Magnetic moments of Cd3V2O8 (Pmc21)

The starting structure is Materials Project mp-1216762.

Method
VASP relaxed the atoms and the lattice in PBE+U, with PBE PAW potentials (O, V_pv, Cd), a 520 eV cutoff, Gaussian smearing of 0.05 eV, U = 3.25 eV on V d and 3×4×2 k-points along the computed cell's own vectors. r2SCAN was run once at that geometry, with no U, from the same starting spins. The spins are collinear and spin–orbit coupling is left out, so no moment has an orbital part. An atom's moment is the part within a sphere round it, so the atoms' moments needn't add up to the cell's.

Computing times, on virtual CPUs of a shared server
Method | k-points | Work | Runs | Total CPU time
PBE+U (VASP) | 3×4×2 | 1 cell of 26 atoms, relaxed | 4 | 2.3 h
r2SCAN (VASP) | 3×4×2 | 1 cell of 26 atoms, fixed geometry | 1 | 80 min
A total includes any relaxation, mostly from another method's geometry, and further runs for band edges, spin states, other properties or references, whose cells and meshes can differ.

The PBE+U formation energy is against the pure elements, each relaxed by the same method but with no U on V. It includes the fitted corrections of Wang et al. (2021) that the Materials Project uses: −0.687 eV for each O and −1.700 eV for each V. In a test on known compounds, such values lay typically 0.05 eV per atom from measured enthalpies, and over 0.18 in one case of ten. It doesn't show whether the crystal is stable against other compounds.

Structure
The crystal is orthorhombic (Pmc21). Its 26-atom cell in extended XYZ format, in Å:
26
Lattice="7.0156 0 0 0 5.4633 0 0 0 10.0314" pbc="T T T"
O 3.508 0.142 3.817
O 3.508 5.321 8.832
O 0 2.326 6.409
O 0 3.137 1.393
O 3.508 1.561 6.515
O 3.508 3.902 1.5
O 0 0.861 3.568
O 0 4.602 8.583
O 4.983 2.295 8.801
O 2.032 3.169 3.785
O 1.338 0.657 1.051
O 5.678 4.806 6.067
O 5.678 0.657 1.051
O 1.338 4.806 6.067
O 2.032 2.295 8.801
O 4.983 3.169 3.785
V 3.508 3.976 3.245
V 3.508 1.487 8.26
V 0 4.093 6.811
V 0 1.371 1.796
Cd 5.204 1.303 5.057
Cd 1.812 4.161 0.041
Cd 1.812 1.303 5.057
Cd 5.204 4.161 0.041
Cd 0 1.383 8.565
Cd 0 4.08 3.55

Spin moments in μB, in the same order of atoms:
PBE+U: 0.00 0.00 0.00 0.00 0.00 0.00 0.00 0.00 0.00 0.00 0.00 0.00 0.00 0.00 0.00 0.00 0.00 0.00 0.00 0.00 0.00 0.00 0.00 0.00 0.00 0.00
r2SCAN: 0.00 0.00 0.00 0.00 0.00 0.00 0.00 0.00 0.00 0.00 0.00 0.00 0.00 0.00 0.00 0.00 0.00 0.00 0.00 0.00 0.00 0.00 0.00 0.00 0.00 0.00

Results
Net spin moment of the 26-atom cell: PBE+U gives 0.00 μB, r2SCAN gives 0.00 μB
Formation energy: PBE+U gives −1.953 eV/atom
Volume: PBE+U gives 14.79 Å³ per atom

In PBE+U the state given has no atom with a moment of 0.1 μB or more, and a gap at the computed k-points. Its spins started with sizes of 3 μB on V. The crystal was first relaxed from a start with parallel spins, and two other patterns of signs were then tried at that geometry. Both ended with much the same moments as the first. An order that wasn't tried may lie lower. The relaxation kept the symmetry of the atoms and their starting spins. Any distortions of under 0.02 Å were then averaged out.